Crystal record: MoPt2Se4Te2 (C2/m)

This crystal was derived from VPt2Se4Te2 (C2/m; itself made from PtSe2 by substitution) by replacing V by Mo.

How was it computed?
The DFT code relaxed the cell in rVV10, with the DFT code's soft PAW datasets, plane waves to 420 eV, Gaussian smearing of 0.1 eV. That geometry also served for the hybrid HSE06.

Computing times, on virtual CPUs of a shared AMD EPYC server
Method | k-points | One run
rVV10 | 6×6×6 | 80 s on 2 CPUs
r2SCAN+rVV10 | 6×6×6 | 69 s on 2 CPUs
HSE06 | 6×6×6 | 69 s on 16 CPUs
PBEsol+DMFT (w2dynamics) | 6×6×6 | not given
One run is the wall time to compute the 9-atom cell from scratch, at fixed geometry with those k-points, plus any analysis of its bands, orbitals and charges, which differs between methods. DMFT's k-points and times are for primitive cells, which can have fewer atoms, and one run covers its bands and all the iterations of its loop.

A machine-learned potential finds that this structure, once disturbed, distorts and gains at least 49 meV per atom. HSE06 tends to make a metal's bands too wide and its moments too large, so a GGA is often nearer to measurement. Bulk MoPt2Se4Te2 was computed with parallel spins. At its relaxed geometry under rVV10, the lower of two antiparallel starts ends within 15 meV per magnetic atom, so the true order is left open. The geometry comes from the rVV10 functional, which tends to make lattice constants too large, by up to about 3%.

Where are the atoms?
The crystal is monoclinic (C2/m). Its primitive cell in POSCAR format:
MoPt2Se4Te2
1.0
3.4097 -5.773 -0.1046
3.4097 5.773 -0.1046
-0.1907 0 5.5658
Mo Se Te Pt
1 4 2 2
Direct
0 0 0
0.6468 0.9776 0.7567
0.0224 0.3532 0.2433
0.9776 0.6468 0.7567
0.3532 0.0224 0.2433
0.3244 0.3244 0.723
0.6756 0.6756 0.277
0.67 0.33 0
0.33 0.67 0

What does the calculation predict?
Formation energy (eV/atom): rVV10 gives −0.209
Spin moment per atom (μB): rVV10 gives 0.26, HSE06 gives 0.28
Volume per atom (Å³): rVV10 gives 24.32
Bulk modulus (GPa): rVV10 gives 48

It has no band gap in rVV10, and the states at the Fermi level are mainly Se p, Mo d and Te p. It has none in HSE06 either. Dynamical mean-field theory (PBEsol+DMFT in w2dynamics; U = 3.2 eV and J = 0.53 eV on Mo d; a static U of 3 eV on Se p and 2 eV on Te p) describes the paramagnet at 600 K. Such results depend on U and J, and some true Mott insulators stay metals. The paramagnet is a bad metal, in which d electrons of Mo scatter too strongly to form quasiparticles, so it has no mass enhancement. It has unscreened d moments of up to 2.3 μB.

What is known of its stability?
At 0 K, rVV10 finds a vibration that is very soft or unstable, though r2SCAN+rVV10 in a DFT program finds no imaginary vibration at the zone centre.